Relaxed structures: CaAuAgGe2

In CaAuAgGe2, a fraction x of the Ge atoms was replaced by Si. Every composition used one cell of 10 atoms with 4 of these sites, and the atoms and the lattice relaxed.

CaAuAgGe2 (F222), relaxed in r2SCAN (our DFT code) (doubtful: the k-mesh, or the interpolation on it, may be too coarse):
{"group": "F222", "cell": {"a": 6.162, "b": 6.176, "c": 10.675}, "sites": [["Ag", "4c", 0.25, 0.25, 0.25], ["Au", "4d", 0.25, 0.25, 0.75], ["Ca", "4a", 0, 0, 0], ["Ge", "8g", 0, 0, 0.3872]]}

CaAuAgGe2 (F222), relaxed in PBEsol (our DFT code) (doubtful: the k-mesh, or the interpolation on it, may be too coarse):
{"group": "F222", "cell": {"a": 6.127, "b": 6.155, "c": 10.551}, "sites": [["Ag", "4c", 0.25, 0.25, 0.25], ["Au", "4d", 0.25, 0.25, 0.75], ["Ca", "4a", 0, 0, 0], ["Ge", "8g", 0, 0, 0.3856]]}

CaAuAgGe2 (F222), relaxed in vdW-DF2 (VASP) (doubtful: the k-mesh, or the interpolation on it, may be too coarse):
{"group": "F222", "cell": {"a": 6.492, "b": 6.584, "c": 11.006}, "sites": [["Ag", "4c", 0.25, 0.25, 0.25], ["Au", "4d", 0.25, 0.25, 0.75], ["Ca", "4a", 0, 0, 0], ["Ge", "8g", 0, 0, 0.3856]]}

CaAuAgGe2 (F222), relaxed in r2SCAN+D3(BJ) (our DFT code):
{"group": "F222", "cell": {"a": 6.117, "b": 6.121, "c": 10.633}, "sites": [["Ag", "4c", 0.25, 0.25, 0.25], ["Au", "4d", 0.25, 0.25, 0.75], ["Ca", "4a", 0, 0, 0], ["Ge", "8g", 0, 0, 0.3876]]}

CaAuAgGe2 (F222), relaxed in HSE06 (our DFT code) (doubtful: the k-mesh, or the interpolation on it, may be too coarse):
{"group": "F222", "cell": {"a": 6.19, "b": 6.201, "c": 10.672}, "sites": [["Ag", "4c", 0.25, 0.25, 0.25], ["Au", "4d", 0.25, 0.25, 0.75], ["Ca", "4a", 0, 0, 0], ["Ge", "8g", 0, 0, 0.387]]}

Ca2Au2Ag2SiGe3 (C2), relaxed in r2SCAN (our DFT code):
{"group": "C2", "cell": {"a": 6.132, "b": 10.581, "c": 6.149, "beta": 90.01}, "sites": [["Ag", "4c", 0.2493, 0.2497, 0.2454], ["Au", "4c", 0.2428, 0.7449, 0.241], ["Ca", "2a", 0, 0.0001, 0], ["Ca", "2b", 0, 0.5007, 0.5], ["Ge", "2a", 0, 0.3939, 0], ["Ge", "2b", 0, 0.1138, 0.5], ["Ge", "2b", 0, 0.8864, 0.5], ["Si", "2a", 0, 0.616, 0]]}

Ca2Au2Ag2SiGe3 (C2), relaxed in PBEsol (our DFT code):
{"group": "C2", "cell": {"a": 6.1, "b": 10.471, "c": 6.112, "beta": 90.02}, "sites": [["Ag", "4c", 0.2499, 0.2492, 0.2453], ["Au", "4c", 0.2444, 0.7458, 0.2416], ["Ca", "2a", 0, 0.0001, 0], ["Ca", "2b", 0, 0.5005, 0.5], ["Ge", "2a", 0, 0.3924, 0], ["Ge", "2b", 0, 0.115, 0.5], ["Ge", "2b", 0, 0.8848, 0.5], ["Si", "2a", 0, 0.6173, 0]]}

Ca2Au2Ag2SiGe3 (C2), relaxed in HSE06 (our DFT code):
{"group": "C2", "cell": {"a": 6.156, "b": 10.58, "c": 6.172, "beta": 90.04}, "sites": [["Ag", "4c", 0.2497, 0.2495, 0.2455], ["Au", "4c", 0.2431, 0.7455, 0.2414], ["Ca", "2a", 0, 0.0004, 0], ["Ca", "2b", 0, 0.5006, 0.5], ["Ge", "2a", 0, 0.3933, 0], ["Ge", "2b", 0, 0.1139, 0.5], ["Ge", "2b", 0, 0.8863, 0.5], ["Si", "2a", 0, 0.6156, 0]]}

CaAuAgSiGe (C2221), relaxed in PBEsol (our DFT code):
{"group": "C222_1", "cell": {"a": 6.078, "b": 10.394, "c": 6.061}, "sites": [["Ag", "4a", 0.2498, 0, 0.5], ["Au", "4a", 0.2393, 0.5, 0.5], ["Ca", "4b", 0, 0.2501, 0.75], ["Ge", "4b", 0, 0.142, 0.25], ["Si", "4b", 0, 0.3683, 0.25]]}

CaAuAgSiGe (C2221), relaxed in vdW-DF2 (VASP):
{"group": "C222_1", "cell": {"a": 6.492, "b": 10.755, "c": 6.381}, "sites": [["Ag", "4a", 0.2454, 0, 0.5], ["Au", "4a", 0.2252, 0.5, 0.5], ["Ca", "4b", 0, 0.2493, 0.75], ["Ge", "4b", 0, 0.1435, 0.25], ["Si", "4b", 0, 0.3673, 0.25]]}

CaAuAgSiGe (C2221), relaxed in r2SCAN+D3(BJ) (our DFT code):
{"group": "C222_1", "cell": {"a": 6.066, "b": 10.445, "c": 6.057}, "sites": [["Ag", "4a", 0.2486, 0, 0.5], ["Au", "4a", 0.2379, 0.5, 0.5], ["Ca", "4b", 0, 0.2502, 0.75], ["Ge", "4b", 0, 0.1437, 0.25], ["Si", "4b", 0, 0.3669, 0.25]]}

CaAuAgSiGe (C2221), relaxed in HSE06 (our DFT code):
{"group": "C222_1", "cell": {"a": 6.137, "b": 10.493, "c": 6.123}, "sites": [["Ag", "4a", 0.2494, 0, 0.5], ["Au", "4a", 0.237, 0.5, 0.5], ["Ca", "4b", 0, 0.2499, 0.75], ["Ge", "4b", 0, 0.1426, 0.25], ["Si", "4b", 0, 0.3665, 0.25]]}

Ca2Au2Ag2Si3Ge (C2), relaxed in PBEsol (our DFT code):
{"group": "C2", "cell": {"a": 6.029, "b": 10.313, "c": 6.048, "beta": 90.14}, "sites": [["Ag", "4c", 0.2497, 0.7488, 0.7538], ["Au", "4c", 0.2449, 0.2465, 0.7576], ["Ca", "2a", 0, 0.9998, 0], ["Ca", "2b", 0, 0.5, 0.5], ["Ge", "2b", 0, 0.8914, 0.5], ["Si", "2a", 0, 0.3881, 0], ["Si", "2a", 0, 0.6112, 0], ["Si", "2b", 0, 0.1189, 0.5]]}

Ca2Au2Ag2Si3Ge (C2), relaxed in HSE06 (our DFT code):
{"group": "C2", "cell": {"a": 6.089, "b": 10.406, "c": 6.106, "beta": 90.18}, "sites": [["Ag", "4c", 0.2496, 0.749, 0.7537], ["Au", "4c", 0.2438, 0.2463, 0.7578], ["Ca", "2a", 0, 0.9998, 0], ["Ca", "2b", 0, 0.5003, 0.5], ["Ge", "2b", 0, 0.8921, 0.5], ["Si", "2a", 0, 0.3896, 0], ["Si", "2a", 0, 0.6101, 0], ["Si", "2b", 0, 0.1173, 0.5]]}

CaAuAgSi2 (F222), relaxed in r2SCAN (our DFT code):
{"group": "F222", "cell": {"a": 6.045, "b": 6.049, "c": 10.32}, "sites": [["Ag", "4d", 0.25, 0.25, 0.75], ["Au", "4c", 0.25, 0.25, 0.25], ["Ca", "4a", 0, 0, 0], ["Si", "8g", 0, 0, 0.3889]]}

CaAuAgSi2 (F222), relaxed in PBEsol (our DFT code):
{"group": "F222", "cell": {"a": 6.003, "b": 6.006, "c": 10.238}, "sites": [["Ag", "4d", 0.25, 0.25, 0.75], ["Au", "4c", 0.25, 0.25, 0.25], ["Ca", "4a", 0, 0, 0], ["Si", "8g", 0, 0, 0.3878]]}

CaAuAgSi2 (started in F222), relaxed in vdW-DF2 (VASP):
{"group": "I-4m2", "cell": {"a": 4.469, "c": 10.535}, "sites": [["Ag", "2d", 0, 0.5, 0.75], ["Au", "2c", 0, 0.5, 0.25], ["Ca", "2a", 0, 0, 0], ["Si", "4e", 0, 0, 0.3903]]}

CaAuAgSi2 (F222), relaxed in HSE06 (our DFT code):
{"group": "F222", "cell": {"a": 6.061, "b": 6.065, "c": 10.326}, "sites": [["Ag", "4d", 0.25, 0.25, 0.75], ["Au", "4c", 0.25, 0.25, 0.25], ["Ca", "4a", 0, 0, 0], ["Si", "8g", 0, 0, 0.3891]]}
